Relaxed structures from a DFT study of Zn on C's site in C (Fd-3m)

They can include metastable forms and reference structures, such as a clean host or a free molecule. Learned potentials proposed many of the starting structures, and made any amorphous part.

A periodic cell (C127Zn, charge -2), relaxed in r2SCAN:
128
Lattice="7.1195 -7.1195 0 7.1195 0 7.1195 0 -7.1195 7.1195" pbc="T T T"
C 4.875 -3.985 1.324
C 3.134 -2.244 1.327
C 6.539 -5.65 1.471
C 1.471 -0.58 1.47
C 7.592 -8.475 2.245
C 5.76 -6.647 2.249
C 3.998 -4.891 2.226
C 2.224 -3.119 2.227
C 6.681 -7.559 3.113
C 4.875 -5.792 3.133
C 8.452 -5.787 3.111
C 3.113 -4.006 3.112
C 6.682 -3.982 3.134
C 1.325 -2.243 3.133
C 4.896 -2.223 3.112
C 3.134 -0.437 3.134
C 7.574 -10.235 4.005
C 9.344 -8.457 4.009
C 5.786 -8.449 4.002
C 4.003 -6.666 4.002
C 7.564 -6.671 4.004
C 2.225 -4.892 3.999
C 5.78 -4.892 4.009
C 4.002 -3.115 4.004
C 6.676 -9.344 4.89
C 4.893 -7.564 4.892
C 8.454 -7.564 4.894
C 3.134 -5.793 4.874
C 6.673 -5.783 4.896
C 10.236 -5.785 4.891
C 1.326 -3.987 4.876
C 4.896 -4.006 4.896
C 8.457 -4.003 4.893
C 3.113 -2.222 4.896
C 6.683 -2.243 4.872
C 4.875 -0.435 4.875
C 7.591 -11.992 5.763
C 5.788 -10.234 5.785
C 9.344 -10.228 5.781
C 4.004 -8.451 5.787
C 7.563 -8.454 5.783
C 11.117 -8.456 5.782
C 5.782 -6.675 5.784
C 9.342 -6.673 5.783
C 2.247 -6.645 5.76
C 4.007 -4.893 5.781
C 7.564 -4.894 5.783
C 5.781 -3.119 5.781
C 1.472 -5.648 6.537
C 6.539 -0.58 6.538
C 6.677 -11.124 6.678
C 4.894 -9.347 6.674
C 8.454 -9.342 6.674
C 3.114 -7.561 6.677
C 6.675 -7.564 6.673
C 10.232 -7.564 6.672
C 4.896 -5.783 6.673
C 8.455 -5.783 6.673
C 12.016 -5.787 6.678
C 3.134 -3.985 6.681
C 6.673 -4.006 6.673
C 10.237 -4.003 6.673
C 4.875 -2.245 6.683
C 8.452 -2.223 6.677
C 9.368 -11.988 7.534
C 12.879 -8.478 7.535
Zn 7.566 -13.793 7.564
C 5.761 -11.99 7.592
C 4.002 -10.234 7.571
C 7.563 -10.234 7.565
C 11.121 -10.233 7.556
C 2.249 -8.479 7.593
C 5.783 -8.454 7.562
C 9.344 -8.454 7.564
C 4.003 -6.674 7.563
C 7.563 -6.674 7.564
C 11.122 -6.674 7.563
C 5.783 -4.894 7.565
C 9.343 -4.894 7.563
C 7.563 -3.115 7.562
C 12.016 -7.559 8.449
C 3.114 -5.787 8.45
C 6.679 -2.223 8.449
C 8.452 -11.125 8.452
C 6.674 -9.342 8.454
C 10.237 -9.344 8.455
C 4.896 -7.564 8.453
C 8.456 -7.564 8.454
C 6.675 -5.784 8.455
C 10.233 -5.783 8.454
C 4.894 -4.002 8.453
C 8.454 -4.006 8.454
C 11.122 -12.017 9.34
C 5.779 -10.229 9.344
C 9.341 -10.235 9.341
C 12.907 -10.233 9.34
C 4.009 -8.456 9.346
C 7.564 -8.454 9.343
C 11.126 -8.45 9.341
C 5.783 -6.674 9.344
C 9.344 -6.675 9.344
C 7.562 -4.894 9.344
C 9.368 -13.824 9.367
C 7.533 -11.987 9.371
C 10.234 -11.126 10.232
C 8.455 -9.345 10.234
C 12.017 -9.343 10.232
C 6.675 -7.565 10.232
C 10.236 -7.564 10.235
C 4.894 -5.784 10.235
C 8.455 -5.785 10.232
C 6.676 -4.002 10.235
C 11.123 -13.801 11.123
C 9.339 -12.018 11.122
C 12.907 -12.016 11.124
C 7.558 -10.234 11.124
C 11.124 -10.234 11.123
C 5.779 -8.455 11.118
C 9.34 -8.451 11.124
C 7.563 -6.675 11.123
C 12.017 -11.126 12.015
C 10.234 -9.343 12.015
C 8.452 -7.562 12.014
C 6.678 -5.788 12.015
C 12.88 -13.821 12.88
C 11.124 -12.018 12.906
C 9.341 -10.232 12.907
C 7.534 -8.48 12.877

A periodic cell (C127Zn, atomic moments summing to 1.6 μB), relaxed in r2SCAN:
128
Lattice="7.1195 -7.1195 0 7.1195 0 7.1195 0 -7.1195 7.1195" pbc="T T T"
C 4.877 -3.985 1.334
C 3.134 -2.246 1.336
C 6.525 -5.642 1.481
C 1.461 -0.605 1.501
C 5.764 -6.666 2.249
C 4.001 -4.893 2.224
C 2.226 -3.123 2.228
C 7.58 -8.493 2.265
C 6.678 -7.567 3.124
C 4.877 -5.785 3.134
C 8.455 -5.79 3.122
C 3.116 -4.006 3.113
C 6.672 -3.985 3.133
C 1.332 -2.252 3.142
C 4.895 -2.223 3.113
C 3.135 -0.445 3.138
C 7.565 -10.234 4.004
C 5.782 -8.453 4.007
C 9.345 -8.458 4.013
C 4.005 -6.673 4.002
C 7.562 -6.675 4.009
C 2.225 -4.89 3.995
C 5.783 -4.893 4.01
C 4.005 -3.114 4.004
C 6.675 -9.343 4.895
C 4.893 -7.564 4.896
C 8.455 -7.565 4.898
C 3.136 -5.784 4.87
C 6.674 -5.785 4.898
C 10.235 -5.784 4.895
C 1.332 -3.977 4.866
C 4.895 -4.006 4.895
C 8.456 -4.005 4.896
C 3.116 -2.222 4.895
C 6.672 -2.243 4.874
C 4.876 -0.444 4.873
C 7.58 -11.974 5.743
C 5.782 -10.231 5.783
C 9.345 -10.225 5.78
C 3.999 -8.451 5.787
C 7.562 -8.453 5.785
C 11.12 -8.455 5.783
C 2.246 -6.652 5.751
C 5.782 -6.675 5.785
C 9.343 -6.674 5.785
C 4.008 -4.892 5.781
C 7.563 -4.895 5.785
C 5.782 -3.121 5.782
C 1.461 -5.624 6.506
C 6.525 -0.587 6.526
C 6.679 -11.116 6.67
C 4.893 -9.342 6.673
C 8.455 -9.34 6.673
C 3.111 -7.558 6.678
C 6.674 -7.564 6.674
C 10.233 -7.564 6.674
C 4.895 -5.784 6.674
C 8.454 -5.785 6.674
C 12.012 -5.786 6.675
C 3.134 -3.983 6.672
C 6.674 -4.008 6.675
C 10.235 -4.005 6.674
C 4.877 -2.244 6.673
C 8.454 -2.23 6.679
C 9.363 -11.986 7.543
Zn 7.607 -13.794 7.564
C 5.766 -11.993 7.57
C 4.005 -10.235 7.563
C 7.563 -10.23 7.562
C 11.124 -10.232 7.564
C 2.244 -8.482 7.584
C 5.782 -8.453 7.563
C 9.343 -8.453 7.564
C 12.886 -8.475 7.557
C 4.002 -6.674 7.564
C 7.562 -6.674 7.564
C 11.123 -6.674 7.564
C 5.782 -4.896 7.564
C 9.343 -4.895 7.564
C 7.562 -3.118 7.565
C 8.454 -11.118 8.448
C 3.111 -5.789 8.449
C 6.674 -9.341 8.452
C 10.235 -9.343 8.453
C 4.894 -7.564 8.453
C 8.454 -7.564 8.453
C 12.012 -7.561 8.452
C 6.673 -5.785 8.453
C 10.233 -5.784 8.453
C 4.893 -4.006 8.454
C 8.455 -4.008 8.454
C 6.679 -2.232 8.457
C 11.119 -12.017 9.34
C 5.782 -10.227 9.345
C 9.343 -10.233 9.342
C 12.901 -10.236 9.344
C 4.008 -8.456 9.346
C 7.563 -8.453 9.342
C 11.123 -8.453 9.342
C 5.782 -6.673 9.342
C 9.343 -6.674 9.342
C 7.562 -4.895 9.342
C 9.366 -13.815 9.375
C 7.559 -11.993 9.366
C 10.233 -11.126 10.233
C 8.456 -9.342 10.231
C 12.014 -9.343 10.234
C 6.674 -7.563 10.229
C 10.235 -7.564 10.232
C 4.893 -5.784 10.231
C 8.455 -5.784 10.229
C 6.675 -4.005 10.232
C 11.124 -13.794 11.125
C 9.342 -12.015 11.125
C 12.902 -12.014 11.12
C 7.569 -10.234 11.123
C 11.122 -10.234 11.123
C 5.783 -8.455 11.117
C 9.343 -8.452 11.121
C 7.562 -6.672 11.118
C 12.014 -11.124 12.013
C 10.233 -9.342 12.014
C 8.454 -7.558 12.005
C 6.678 -5.781 12.004
C 12.883 -13.802 12.878
C 11.123 -12.015 12.904
C 9.343 -10.235 12.905
C 7.559 -8.474 12.881

A periodic cell (C127Zn, charge +2), relaxed in r2SCAN:
128
Lattice="7.1195 -7.1195 0 7.1195 0 7.1195 0 -7.1195 7.1195" pbc="T T T"
C 4.874 -3.983 1.348
C 3.131 -2.246 1.347
C 6.519 -5.633 1.496
C 1.451 -0.623 1.526
C 5.779 -6.676 2.244
C 4.004 -4.894 2.225
C 2.225 -3.124 2.229
C 7.574 -8.501 2.275
C 6.678 -7.569 3.135
C 4.874 -5.774 3.138
C 8.455 -5.791 3.133
C 3.114 -4.005 3.113
C 6.657 -3.983 3.138
C 4.893 -2.224 3.114
C 3.135 -0.454 3.143
C 1.335 -2.258 3.151
C 7.56 -10.234 4.005
C 5.78 -8.456 4.012
C 9.346 -8.459 4.017
C 4.008 -6.678 4.001
C 7.564 -6.677 4.016
C 2.227 -4.89 3.993
C 5.785 -4.895 4.012
C 4.008 -3.115 4.005
C 6.673 -9.342 4.898
C 4.892 -7.563 4.899
C 8.455 -7.566 4.904
C 3.135 -5.775 4.866
C 6.674 -5.786 4.903
C 10.235 -5.785 4.9
C 1.335 -3.971 4.859
C 4.893 -4.005 4.895
C 8.456 -4.007 4.899
C 3.115 -2.224 4.896
C 6.657 -2.246 4.872
C 4.874 -0.455 4.871
C 7.574 -11.967 5.734
C 5.781 -10.23 5.784
C 9.345 -10.224 5.78
C 3.999 -8.452 5.787
C 7.562 -8.453 5.788
C 11.124 -8.454 5.784
C 2.242 -6.658 5.751
C 5.782 -6.675 5.788
C 9.345 -6.674 5.788
C 4.009 -4.891 5.78
C 7.565 -4.896 5.788
C 5.786 -3.121 5.785
C 1.452 -5.605 6.483
C 6.52 -0.597 6.514
C 6.68 -11.11 6.669
C 4.892 -9.34 6.675
C 8.454 -9.339 6.674
C 3.109 -7.556 6.679
C 6.672 -7.563 6.676
C 10.231 -7.564 6.676
C 4.892 -5.784 6.675
C 8.454 -5.786 6.677
C 12.009 -5.788 6.678
C 3.131 -3.983 6.662
C 6.674 -4.01 6.677
C 10.235 -4.008 6.676
C 4.875 -2.246 6.662
C 8.453 -2.237 6.681
Zn 7.641 -13.792 7.565
C 5.784 -12.004 7.561
C 9.356 -11.989 7.553
C 4.007 -10.237 7.559
C 7.563 -10.227 7.563
C 11.127 -10.231 7.57
C 2.237 -8.479 7.576
C 5.782 -8.452 7.564
C 9.345 -8.453 7.565
C 12.903 -8.464 7.568
C 4.001 -6.674 7.564
C 7.563 -6.674 7.565
C 11.125 -6.675 7.565
C 5.782 -4.897 7.565
C 9.345 -4.896 7.564
C 7.563 -3.122 7.567
C 8.453 -11.112 8.449
C 3.109 -5.792 8.45
C 6.674 -9.339 8.452
C 10.234 -9.342 8.454
C 4.892 -7.564 8.454
C 8.454 -7.563 8.452
C 12.008 -7.561 8.452
C 6.672 -5.785 8.453
C 10.231 -5.785 8.454
C 4.892 -4.008 8.454
C 8.454 -4.011 8.455
C 6.68 -2.239 8.46
C 11.118 -12.016 9.342
C 5.786 -10.228 9.344
C 9.346 -10.232 9.344
C 12.9 -10.238 9.345
C 4.009 -8.457 9.348
C 7.565 -8.452 9.341
C 11.125 -8.455 9.345
C 5.782 -6.674 9.341
C 9.345 -6.674 9.341
C 7.562 -4.896 9.342
C 9.362 -13.81 9.378
C 7.576 -12.002 9.361
C 10.231 -11.126 10.234
C 8.456 -9.341 10.23
C 12.014 -9.345 10.235
C 6.674 -7.563 10.226
C 10.235 -7.564 10.23
C 4.892 -5.785 10.23
C 8.455 -5.783 10.226
C 6.673 -4.006 10.231
C 11.127 -13.789 11.128
C 9.346 -12.015 11.129
C 12.9 -12.012 11.117
C 7.58 -10.234 11.124
C 11.122 -10.234 11.124
C 5.785 -8.454 11.116
C 9.346 -8.454 11.12
C 7.564 -6.672 11.114
C 12.014 -11.123 12.013
C 10.232 -9.343 12.015
C 8.454 -7.558 11.997
C 6.678 -5.779 11.994
C 12.899 -13.793 12.885
C 11.127 -12.014 12.904
C 9.346 -10.237 12.905
C 7.576 -8.467 12.887

A periodic cell (C127Zn, charge +2, atomic moments summing to 1.6 μB), relaxed in r2SCAN:
128
Lattice="7.1195 -7.1195 0 7.1195 0 7.1195 0 -7.1195 7.1195" pbc="T T T"
C 4.866 -3.981 1.344
C 3.137 -2.246 1.343
C 6.503 -5.633 1.488
C 1.496 -0.607 1.499
C 7.574 -8.479 2.25
C 5.761 -6.671 2.246
C 3.996 -4.892 2.227
C 2.225 -3.12 2.226
C 6.677 -7.562 3.123
C 4.866 -5.776 3.138
C 8.454 -5.79 3.124
C 3.109 -4.003 3.115
C 6.655 -3.986 3.133
C 1.336 -2.248 3.138
C 4.893 -2.224 3.114
C 3.137 -0.452 3.137
C 7.563 -10.234 4.004
C 5.784 -8.454 4.006
C 9.345 -8.456 4.01
C 4.005 -6.679 4.002
C 7.564 -6.675 4.009
C 2.225 -4.892 3.998
C 5.782 -4.895 4.01
C 4.005 -3.114 4.004
C 6.674 -9.343 4.895
C 4.896 -7.564 4.895
C 8.453 -7.564 4.898
C 3.137 -5.776 4.871
C 6.675 -5.784 4.898
C 10.231 -5.784 4.895
C 1.336 -3.981 4.87
C 4.892 -4.004 4.894
C 8.455 -4.006 4.896
C 3.109 -2.225 4.893
C 6.655 -2.243 4.875
C 4.866 -0.453 4.87
C 7.574 -11.989 5.758
C 5.784 -10.233 5.783
C 9.345 -10.228 5.782
C 4.008 -8.455 5.783
C 7.563 -8.454 5.784
C 11.115 -8.456 5.781
C 2.255 -6.669 5.758
C 5.786 -6.675 5.785
C 9.342 -6.674 5.785
C 4.013 -4.892 5.781
C 7.564 -4.895 5.785
C 5.782 -3.12 5.785
C 1.496 -5.622 6.509
C 6.503 -0.596 6.52
C 6.677 -11.116 6.675
C 4.897 -9.343 6.674
C 8.453 -9.34 6.673
C 3.127 -7.561 6.676
C 6.674 -7.564 6.674
C 10.226 -7.564 6.674
C 4.899 -5.784 6.673
C 8.452 -5.785 6.675
C 11.997 -5.785 6.675
C 3.137 -3.982 6.665
C 6.675 -4.008 6.674
C 10.23 -4.005 6.674
C 4.866 -2.247 6.664
C 8.454 -2.233 6.679
Zn 7.584 -13.794 7.563
C 5.762 -11.994 7.566
C 9.373 -11.99 7.559
C 4.005 -10.236 7.558
C 7.564 -10.23 7.562
C 11.124 -10.232 7.57
C 2.254 -8.478 7.568
C 5.786 -8.454 7.563
C 9.342 -8.454 7.564
C 12.882 -8.473 7.561
C 4.013 -6.674 7.564
C 7.564 -6.674 7.564
C 11.117 -6.674 7.564
C 5.786 -4.894 7.564
C 9.342 -4.895 7.564
C 7.564 -3.118 7.565
C 8.454 -11.115 8.448
C 6.675 -9.34 8.453
C 10.231 -9.343 8.454
C 4.899 -7.564 8.454
C 8.452 -7.564 8.453
C 11.996 -7.563 8.453
C 3.127 -5.786 8.451
C 6.674 -5.785 8.453
C 10.226 -5.784 8.454
C 4.897 -4.005 8.453
C 8.453 -4.008 8.454
C 6.677 -2.233 8.452
C 11.128 -12.013 9.344
C 5.783 -10.228 9.343
C 9.345 -10.233 9.344
C 12.903 -10.235 9.344
C 4.013 -8.456 9.346
C 7.564 -8.453 9.342
C 11.12 -8.456 9.345
C 5.786 -6.673 9.342
C 9.342 -6.674 9.343
C 7.563 -4.895 9.343
C 9.374 -13.799 9.369
C 7.572 -12.004 9.353
C 10.234 -11.125 10.233
C 8.455 -9.342 10.231
C 12.014 -9.344 10.234
C 6.675 -7.564 10.229
C 10.231 -7.564 10.232
C 4.896 -5.784 10.232
C 8.453 -5.784 10.229
C 6.674 -4.005 10.232
C 11.124 -13.788 11.125
C 9.345 -12.013 11.124
C 12.903 -12.013 11.121
C 7.577 -10.234 11.123
C 11.124 -10.234 11.123
C 5.783 -8.453 11.117
C 9.344 -8.454 11.122
C 7.564 -6.673 11.118
C 12.015 -11.124 12.013
C 10.234 -9.343 12.014
C 8.454 -7.558 12.004
C 6.677 -5.786 12.004
C 12.88 -13.797 12.881
C 11.12 -12.012 12.901
C 9.345 -10.234 12.902
C 7.572 -8.463 12.893

A periodic cell (C127Zn, charge +4), relaxed in r2SCAN:
128
Lattice="7.1195 -7.1195 0 7.1195 0 7.1195 0 -7.1195 7.1195" pbc="T T T"
C 4.871 -3.985 1.355
C 3.138 -2.254 1.357
C 6.513 -5.62 1.519
C 1.504 -0.611 1.519
C 7.567 -8.466 2.247
C 3.999 -4.895 2.228
C 2.226 -3.118 2.229
C 5.766 -6.673 2.252
C 6.677 -7.562 3.135
C 4.865 -5.77 3.147
C 8.452 -5.784 3.136
C 3.111 -4.006 3.115
C 6.653 -3.979 3.143
C 1.345 -2.252 3.143
C 4.891 -2.225 3.113
C 3.133 -0.465 3.137
C 7.561 -10.233 4.003
C 5.785 -8.457 4.01
C 9.344 -8.453 4.009
C 4.002 -6.687 4.008
C 7.564 -6.671 4.015
C 2.224 -4.895 3.999
C 5.782 -4.893 4.014
C 4.004 -3.114 4.004
C 6.673 -9.343 4.899
C 4.894 -7.565 4.899
C 8.453 -7.564 4.903
C 3.134 -5.762 4.871
C 6.673 -5.784 4.904
C 10.231 -5.784 4.896
C 1.345 -3.975 4.864
C 4.891 -4.003 4.895
C 8.454 -4.006 4.898
C 6.652 -2.25 4.865
C 3.111 -2.223 4.893
C 4.865 -0.459 4.86
C 7.568 -12.001 5.76
C 5.785 -10.234 5.783
C 9.346 -10.23 5.779
C 4.007 -8.457 5.784
C 7.566 -8.454 5.786
C 11.118 -8.453 5.779
C 2.238 -6.687 5.766
C 5.786 -6.674 5.787
C 9.345 -6.672 5.787
C 4.011 -4.894 5.783
C 7.566 -4.892 5.788
C 5.783 -3.12 5.782
C 1.504 -5.617 6.489
C 6.513 -0.609 6.488
C 6.679 -11.113 6.676
C 4.895 -9.343 6.674
C 8.453 -9.337 6.675
C 3.126 -7.561 6.678
C 6.672 -7.564 6.676
C 10.228 -7.563 6.675
C 4.897 -5.784 6.675
C 8.451 -5.786 6.675
C 12.002 -5.79 6.674
C 3.138 -3.975 6.651
C 6.673 -4.009 6.675
C 10.231 -4.009 6.673
C 4.871 -2.243 6.653
C 8.45 -2.239 6.676
Zn 7.554 -13.794 7.564
C 5.776 -12.003 7.559
C 9.354 -12.008 7.567
C 4.004 -10.234 7.554
C 7.566 -10.231 7.561
C 11.124 -10.233 7.573
C 2.235 -8.459 7.56
C 5.787 -8.455 7.564
C 9.345 -8.454 7.562
C 12.896 -8.464 7.567
C 4.012 -6.674 7.564
C 7.566 -6.674 7.564
C 11.122 -6.674 7.564
C 5.787 -4.893 7.564
C 9.345 -4.894 7.566
C 7.566 -3.117 7.565
C 3.126 -5.787 8.449
C 8.45 -11.109 8.45
C 6.673 -9.339 8.452
C 10.231 -9.339 8.454
C 4.897 -7.565 8.452
C 8.451 -7.563 8.452
C 12.002 -7.558 8.453
C 6.672 -5.784 8.45
C 10.227 -5.785 8.453
C 4.896 -4.005 8.453
C 8.452 -4.011 8.452
C 6.678 -2.235 8.452
C 11.127 -12.011 9.343
C 5.784 -10.228 9.345
C 9.348 -10.233 9.342
C 12.904 -10.234 9.345
C 4.01 -8.454 9.344
C 7.566 -8.456 9.339
C 11.124 -8.455 9.344
C 5.786 -6.673 9.339
C 9.344 -6.676 9.341
C 7.566 -4.894 9.341
C 9.357 -13.78 9.361
C 7.571 -11.994 9.369
C 10.232 -11.124 10.232
C 8.454 -9.342 10.229
C 12.013 -9.342 10.234
C 6.673 -7.564 10.223
C 10.231 -7.563 10.231
C 4.894 -5.783 10.227
C 8.452 -5.784 10.224
C 6.673 -4.005 10.229
C 11.121 -13.781 11.119
C 9.348 -12.009 11.13
C 12.904 -12.011 11.117
C 7.58 -10.234 11.123
C 11.126 -10.234 11.123
C 5.783 -8.456 11.113
C 9.347 -8.458 11.117
C 7.564 -6.677 11.112
C 12.014 -11.126 12.012
C 10.232 -9.344 12.013
C 8.452 -7.564 11.993
C 6.678 -5.786 11.992
C 12.885 -13.795 12.875
C 11.124 -12.012 12.903
C 9.348 -10.235 12.903
C 7.571 -8.475 12.878

A periodic cell (C127Zn, charge -1, atomic moments summing to 0.8 μB), relaxed in r2SCAN:
128
Lattice="7.1195 -7.1195 0 7.1195 0 7.1195 0 -7.1195 7.1195" pbc="T T T"
C 4.873 -3.986 1.329
C 3.138 -2.244 1.331
C 6.506 -5.663 1.468
C 1.476 -0.583 1.486
C 3.997 -4.893 2.226
C 2.226 -3.119 2.227
C 7.59 -8.48 2.255
C 5.749 -6.663 2.252
C 6.678 -7.565 3.117
C 4.871 -5.791 3.136
C 8.457 -5.793 3.114
C 3.113 -4.005 3.112
C 6.674 -3.993 3.127
C 1.33 -2.245 3.137
C 4.898 -2.225 3.113
C 3.14 -0.44 3.137
C 7.57 -10.234 4.004
C 5.785 -8.454 4.005
C 9.347 -8.456 4.011
C 4.004 -6.673 4.002
C 7.563 -6.676 4.005
C 2.227 -4.892 3.997
C 5.781 -4.895 4.008
C 4.004 -3.114 4.004
C 6.676 -9.346 4.894
C 4.896 -7.566 4.894
C 8.454 -7.565 4.896
C 3.14 -5.788 4.87
C 6.675 -5.785 4.895
C 10.232 -5.784 4.893
C 1.33 -3.983 4.871
C 4.898 -4.004 4.895
C 8.455 -4.003 4.895
C 3.113 -2.224 4.896
C 6.674 -2.236 4.88
C 4.871 -0.438 4.872
C 7.59 -11.987 5.752
C 5.786 -10.237 5.785
C 9.346 -10.23 5.781
C 4.005 -8.452 5.786
C 7.563 -8.455 5.784
C 11.116 -8.455 5.782
C 5.784 -6.675 5.784
C 9.34 -6.674 5.784
C 2.26 -6.647 5.751
C 4.013 -4.892 5.78
C 7.562 -4.893 5.784
C 5.782 -3.116 5.785
C 1.477 -5.645 6.522
C 6.506 -0.565 6.54
C 6.68 -11.127 6.673
C 4.897 -9.346 6.673
C 8.454 -9.344 6.673
C 3.12 -7.56 6.675
C 6.675 -7.565 6.673
C 10.229 -7.564 6.673
C 4.899 -5.784 6.674
C 8.453 -5.784 6.674
C 12.002 -5.784 6.673
C 3.138 -3.985 6.677
C 6.676 -4.003 6.675
C 10.232 -4.002 6.674
C 4.873 -2.242 6.679
C 8.454 -2.219 6.683
C 9.376 -11.989 7.535
Zn 7.6 -13.793 7.564
C 5.753 -11.995 7.576
C 4.004 -10.235 7.566
C 7.563 -10.237 7.562
C 11.124 -10.232 7.562
C 2.256 -8.478 7.591
C 5.784 -8.455 7.563
C 9.34 -8.455 7.564
C 12.872 -8.473 7.551
C 4.007 -6.674 7.564
C 7.562 -6.674 7.564
C 11.116 -6.674 7.564
C 5.785 -4.893 7.564
C 9.34 -4.893 7.564
C 7.563 -3.111 7.565
C 8.454 -11.13 8.444
C 6.676 -9.345 8.452
C 10.231 -9.346 8.454
C 4.899 -7.564 8.454
C 8.453 -7.565 8.453
C 12.002 -7.564 8.454
C 3.12 -5.787 8.451
C 6.675 -5.783 8.454
C 10.229 -5.783 8.454
C 4.897 -4.003 8.454
C 8.454 -4.004 8.454
C 6.68 -2.221 8.454
C 11.124 -12.015 9.341
C 5.782 -10.232 9.343
C 9.339 -10.238 9.34
C 12.905 -10.231 9.342
C 4.013 -8.456 9.347
C 7.562 -8.455 9.343
C 11.117 -8.455 9.343
C 5.784 -6.673 9.343
C 9.341 -6.674 9.343
C 7.563 -4.893 9.343
C 9.379 -13.821 9.376
C 7.552 -12.009 9.353
C 10.233 -11.126 10.232
C 8.455 -9.345 10.232
C 12.014 -9.343 10.233
C 6.675 -7.563 10.232
C 10.232 -7.564 10.234
C 4.896 -5.783 10.233
C 8.455 -5.783 10.231
C 6.676 -4.002 10.233
C 11.124 -13.795 11.125
C 9.339 -12.016 11.122
C 12.905 -12.014 11.122
C 7.564 -10.234 11.123
C 11.121 -10.234 11.123
C 5.781 -8.453 11.119
C 9.34 -8.452 11.125
C 7.563 -6.672 11.123
C 12.014 -11.124 12.013
C 10.233 -9.342 12.015
C 8.456 -7.554 12.013
C 6.678 -5.783 12.01
C 12.869 -13.804 12.875
C 11.117 -12.013 12.903
C 9.339 -10.229 12.907
C 7.553 -8.458 12.893

A periodic cell (C127Zn, charge +1, atomic moments summing to 0.8 μB), relaxed in r2SCAN:
128
Lattice="7.1195 -7.1195 0 7.1195 0 7.1195 0 -7.1195 7.1195" pbc="T T T"
C 4.866 -3.982 1.34
C 3.136 -2.241 1.338
C 6.489 -5.649 1.482
C 1.487 -0.584 1.493
C 5.753 -6.671 2.249
C 3.994 -4.891 2.226
C 2.225 -3.116 2.226
C 7.581 -8.477 2.253
C 6.676 -7.563 3.122
C 4.864 -5.778 3.138
C 8.456 -5.793 3.12
C 3.108 -4.002 3.113
C 6.656 -3.99 3.129
C 1.332 -2.243 3.137
C 4.893 -2.223 3.113
C 3.14 -0.445 3.139
C 7.566 -10.232 4.003
C 5.783 -8.454 4.005
C 9.345 -8.455 4.01
C 4.005 -6.676 4.001
C 7.563 -6.674 4.007
C 2.226 -4.89 3.997
C 5.78 -4.895 4.009
C 4.004 -3.113 4.003
C 6.674 -9.344 4.894
C 4.896 -7.564 4.894
C 8.452 -7.564 4.897
C 3.14 -5.78 4.868
C 6.674 -5.783 4.897
C 10.229 -5.782 4.894
C 1.332 -3.982 4.87
C 4.893 -4.003 4.894
C 8.453 -4.003 4.895
C 3.108 -2.224 4.894
C 6.657 -2.236 4.878
C 4.863 -0.447 4.868
C 7.581 -11.988 5.753
C 5.784 -10.235 5.783
C 9.344 -10.229 5.781
C 4.007 -8.453 5.783
C 7.562 -8.454 5.784
C 11.113 -8.454 5.781
C 2.263 -6.656 5.75
C 5.785 -6.674 5.784
C 9.339 -6.672 5.784
C 4.014 -4.891 5.78
C 7.562 -4.892 5.784
C 5.781 -3.116 5.785
C 1.487 -5.639 6.515
C 6.487 -0.576 6.524
C 6.679 -11.122 6.673
C 4.896 -9.343 6.673
C 8.452 -9.342 6.672
C 3.125 -7.559 6.674
C 6.674 -7.563 6.673
C 10.224 -7.563 6.673
C 4.899 -5.782 6.673
C 8.451 -5.782 6.674
C 11.992 -5.783 6.672
C 3.137 -3.985 6.669
C 6.675 -4.003 6.674
C 10.228 -4.001 6.673
C 4.865 -2.244 6.667
C 8.453 -2.221 6.683
C 9.377 -11.991 7.549
Zn 7.59 -13.795 7.561
C 5.759 -11.999 7.565
C 4.005 -10.235 7.559
C 7.563 -10.234 7.561
C 11.123 -10.23 7.567
C 2.257 -8.474 7.576
C 5.785 -8.454 7.562
C 9.339 -8.454 7.563
C 12.877 -8.467 7.559
C 4.011 -6.673 7.563
C 7.562 -6.673 7.563
C 11.112 -6.673 7.563
C 5.785 -4.892 7.563
C 9.339 -4.892 7.563
C 7.562 -3.112 7.564
C 8.454 -11.124 8.443
C 6.675 -9.343 8.451
C 10.228 -9.344 8.453
C 4.9 -7.563 8.453
C 8.451 -7.563 8.452
C 11.992 -7.562 8.453
C 3.125 -5.786 8.452
C 6.675 -5.782 8.452
C 10.224 -5.782 8.453
C 4.896 -4.002 8.453
C 8.453 -4.003 8.454
C 6.679 -2.224 8.453
C 7.569 -12.017 9.344
C 11.127 -12.012 9.342
C 5.781 -10.229 9.341
C 9.34 -10.236 9.342
C 12.903 -10.231 9.342
C 4.014 -8.454 9.346
C 7.562 -8.454 9.341
C 11.116 -8.455 9.344
C 5.785 -6.672 9.342
C 9.339 -6.673 9.342
C 7.562 -4.892 9.342
C 9.383 -13.81 9.376
C 10.233 -11.125 10.231
C 8.453 -9.343 10.231
C 12.013 -9.342 10.233
C 6.674 -7.562 10.229
C 10.229 -7.563 10.232
C 4.896 -5.782 10.232
C 8.453 -5.781 10.229
C 6.675 -4.001 10.232
C 11.124 -13.789 11.125
C 9.341 -12.012 11.123
C 12.903 -12.011 11.12
C 7.572 -10.233 11.122
C 11.121 -10.233 11.122
C 5.78 -8.451 11.117
C 9.341 -8.452 11.123
C 7.563 -6.671 11.118
C 12.013 -11.123 12.012
C 10.233 -9.341 12.014
C 8.456 -7.553 12.007
C 6.676 -5.783 12.003
C 12.871 -13.795 12.875
C 11.115 -12.01 12.901
C 9.341 -10.229 12.904
C 7.568 -8.449 12.899
